Relaxed structures: SrTe

In SrTe, every Te atom was replaced by O, S or Se. Each began in the structure of SrTe, and the atoms and the lattice relaxed within its symmetry.

SrTe (Fm-3m), relaxed in LAK (VASP):
{"group": "Fm-3m", "cell": {"a": 6.786}, "sites": [["Sr", "4a", 0, 0, 0], ["Te", "4b", 0, 0, 0.5]]}

SrO (Fm-3m), relaxed in LAK (VASP):
{"group": "Fm-3m", "cell": {"a": 5.206}, "sites": [["O", "4b", 0, 0, 0.5], ["Sr", "4a", 0, 0, 0]]}

SrSe (Fm-3m), held on the lattice of SrTe, relaxed in r2SCAN (VASP):
{"group": "Fm-3m", "cell": {"a": 6.712}, "sites": [["Se", "4b", 0, 0, 0.5], ["Sr", "4a", 0, 0, 0]]}

SrSe (Fm-3m), held on the lattice of SrTe, relaxed in LDA (GPAW):
{"group": "Fm-3m", "cell": {"a": 6.536}, "sites": [["Se", "4b", 0, 0, 0.5], ["Sr", "4a", 0, 0, 0]]}

SrSe (Fm-3m), held on the lattice of SrTe, relaxed in LAK (VASP):
{"group": "Fm-3m", "cell": {"a": 6.785}, "sites": [["Se", "4b", 0, 0, 0.5], ["Sr", "4a", 0, 0, 0]]}
